Relaxed structures: Ca5MnSe6

One point defect at a time was put into Ca5MnSe6: Ca vacancy (site 1 of 3); Mn interstitial; Se interstitial. The perfect cell has 36 atoms. Its lattice was held, and the atoms relaxed.

Ca5MnSe6 (C2/m), spin-polarized, relaxed in r2SCAN:
{"group": "C2/m", "cell": {"a": 7.173, "b": 12.43, "c": 7.171, "beta": 109.47}, "sites": [["Ca", "2a", 0, 0, 0], ["Ca", "4g", 0, 0.3324, 0], ["Ca", "4h", 0, 0.1663, 0.5], ["Mn", "2d", 0, 0.5, 0.5], ["Se", "4i", 0.2403, 0.5, 0.2582], ["Se", "8j", 0.2422, 0.3389, 0.7434]]}

A neutral Ca vacancy (site 1 of 3) in Ca5MnSe6 (C2/m), 36-atom cell, spin-polarized, relaxed in r2SCAN:
{"group": "C2/m", "cell": {"a": 13.732, "b": 12.43, "c": 11.712, "beta": 115.22}, "sites": [["Ca", "4g", 0, 0.3254, 0], ["Ca", "4h", 0, 0.333, 0.5], ["Ca", "4i", 0.1656, 0.5, 0.331], ["Ca", "8j", 0.1656, 0.1656, 0.3308], ["Ca", "8j", 0.1663, 0.1656, 0.8363], ["Mn", "2c", 0, 0, 0.5], ["Mn", "4i", 0.1787, 0.5, 0.8404], ["Se", "4i", 0.0005, 0, 0.2856], ["Se", "4i", 0.1642, 0.5, 0.071], ["Se", "4i", 0.1665, 0.5, 0.5928], ["Se", "8j", 0.0044, 0.3389, 0.7535], ["Se", "8j", 0.161, 0.1595, 0.5798], ["Se", "8j", 0.1761, 0.1589, 0.09]]}

A neutral Ca vacancy (site 1 of 3) in Ca5MnSe6 (C2/m), 36-atom cell, spin-polarized, relaxed in PBEsol:
{"group": "C2/m", "cell": {"a": 13.563, "b": 12.276, "c": 11.571, "beta": 115.24}, "sites": [["Ca", "4g", 0, 0.3236, 0], ["Ca", "4h", 0, 0.333, 0.5], ["Ca", "4i", 0.1655, 0.5, 0.3306], ["Ca", "8j", 0.1654, 0.1664, 0.3309], ["Ca", "8j", 0.1671, 0.1655, 0.8369], ["Mn", "2c", 0, 0, 0.5], ["Mn", "4i", 0.1777, 0.5, 0.8396], ["Se", "4i", 0.0005, 0, 0.2869], ["Se", "4i", 0.1631, 0.5, 0.0679], ["Se", "4i", 0.1668, 0.5, 0.5951], ["Se", "8j", 0.0064, 0.3407, 0.7545], ["Se", "8j", 0.1597, 0.158, 0.5792], ["Se", "8j", 0.1769, 0.1563, 0.0907]]}

A neutral Mn interstitial in Ca5MnSe6 (C2/m), 36-atom cell, spin-polarized, relaxed in r2SCAN:
{"group": "C2/m", "cell": {"a": 13.732, "b": 12.43, "c": 11.712, "beta": 115.22}, "sites": [["Ca", "2c", 0, 0, 0.5], ["Ca", "4g", 0, 0.3341, 0], ["Ca", "4h", 0, 0.3319, 0.5], ["Ca", "4i", 0.1554, 0.5, 0.8286], ["Ca", "8j", 0.1617, 0.1644, 0.8313], ["Ca", "8j", 0.1729, 0.1703, 0.3422], ["Mn", "4i", 0.0872, 0, 0.1029], ["Mn", "4i", 0.1684, 0.5, 0.3328], ["Se", "4i", 0.0055, 0, 0.2545], ["Se", "4i", 0.1647, 0.5, 0.574], ["Se", "4i", 0.168, 0.5, 0.0908], ["Se", "8j", 0.0082, 0.3364, 0.2538], ["Se", "8j", 0.1697, 0.1599, 0.5875], ["Se", "8j", 0.1736, 0.1694, 0.0875]]}

A neutral Mn interstitial in Ca5MnSe6 (C2/m), 36-atom cell, spin-polarized, relaxed in PBEsol:
{"group": "C2/m", "cell": {"a": 13.563, "b": 12.276, "c": 11.571, "beta": 115.24}, "sites": [["Ca", "2c", 0, 0, 0.5], ["Ca", "4g", 0, 0.3345, 0], ["Ca", "4h", 0, 0.3308, 0.5], ["Ca", "4i", 0.1567, 0.5, 0.8284], ["Ca", "8j", 0.1616, 0.1649, 0.8314], ["Ca", "8j", 0.1728, 0.1692, 0.3415], ["Mn", "4i", 0.0869, 0, 0.1019], ["Mn", "4i", 0.1674, 0.5, 0.3324], ["Se", "4i", 0.0052, 0, 0.2528], ["Se", "4i", 0.1637, 0.5, 0.5714], ["Se", "4i", 0.1683, 0.5, 0.092], ["Se", "8j", 0.0089, 0.3371, 0.2542], ["Se", "8j", 0.1709, 0.1589, 0.5881], ["Se", "8j", 0.1727, 0.169, 0.0871]]}

A neutral Se interstitial in Ca5MnSe6 (C2/m), 36-atom cell, spin-polarized, relaxed in r2SCAN:
37
Lattice="-1.1979 -6.2148 -6.7609 -1.1979 6.2148 -6.7609 9.5623 0 -6.7631" pbc="T T T"
Se 7.017 -0.016 -15.336
Ca 8.323 -2.062 -13.725
Ca 8.226 1.864 -13.738
Ca 4.743 -0.005 -13.615
Ca 1.252 2.021 -13.582
Ca 1.133 -2.091 -13.451
Se 5.987 -2.026 -11.9
Se 2.419 0.059 -11.869
Se 5.979 1.975 -11.875
Se -0.258 -1.793 -10.496
Mn 0.286 0.617 -10.431
Mn 7.091 -0.052 -10.276
Ca 7.16 4.159 -10.304
Ca 7.109 -4.161 -10.249
Ca 3.562 -2.089 -10.196
Ca 3.637 2.098 -10.195
Mn 3.602 6.168 -10.202
Se 8.247 2.023 -8.674
Se 4.722 -4.222 -8.597
Se 8.271 -2.009 -8.649
Se 4.853 -0.015 -8.587
Se 1.175 2.022 -8.545
Se 4.69 4.209 -8.549
Se 1.308 6.128 -8.523
Se 1.332 -2.123 -8.314
Ca 9.394 0.139 -6.985
Ca 5.96 -2.111 -6.854
Ca 5.934 2.098 -6.866
Ca 2.43 -0.009 -6.799
Se -0.424 4.132 -5.716
Se -0.007 -4.181 -5.167
Se 3.63 -2.019 -5.066
Se -0.118 -0.054 -5.14
Se 7.022 0.012 -5.132
Se 3.624 1.973 -5.089
Ca 1.172 -2.066 -3.458
Ca 1.247 1.774 -3.407

A neutral Se interstitial in Ca5MnSe6 (C2/m), 36-atom cell, spin-polarized, relaxed in PBEsol:
37
Lattice="-1.1818 -6.138 -6.6776 -1.1818 6.138 -6.6776 9.4462 0 -6.6819" pbc="T T T"
Se 6.928 -0.017 -15.164
Ca 8.216 -2.049 -13.584
Ca 8.125 1.854 -13.583
Ca 4.687 -0.004 -13.451
Ca 1.241 1.977 -13.412
Se 5.922 -1.991 -11.751
Se 2.387 0.054 -11.717
Se 5.913 1.938 -11.725
Se -0.191 -1.73 -10.257
Mn 0.305 0.653 -10.329
Mn 7.008 -0.056 -10.157
Ca 7.051 4.104 -10.179
Ca 7.021 -4.115 -10.136
Ca 3.523 -2.059 -10.068
Ca 3.59 2.073 -10.07
Mn 3.552 6.091 -10.078
Se 8.163 -1.982 -8.559
Se 8.136 1.977 -8.586
Se 4.655 -4.188 -8.509
Se 4.81 -0.011 -8.489
Se 4.618 4.172 -8.452
Se 1.162 2.002 -8.442
Se 1.292 6.055 -8.434
Se 1.348 -2.085 -8.173
Ca 9.288 0.105 -6.902
Ca 5.884 -2.098 -6.778
Ca 5.864 2.082 -6.785
Ca 2.414 0.016 -6.703
Ca 2.3 4.071 -6.609
Se -0.392 4.058 -5.588
Se -0.009 -4.136 -5.113
Se -0.143 -0.071 -5.09
Se 6.918 0.007 -5.073
Se 3.59 -1.984 -5.002
Se 3.589 1.952 -5.009
Ca 1.154 -2.043 -3.428
Ca 1.195 1.757 -3.403
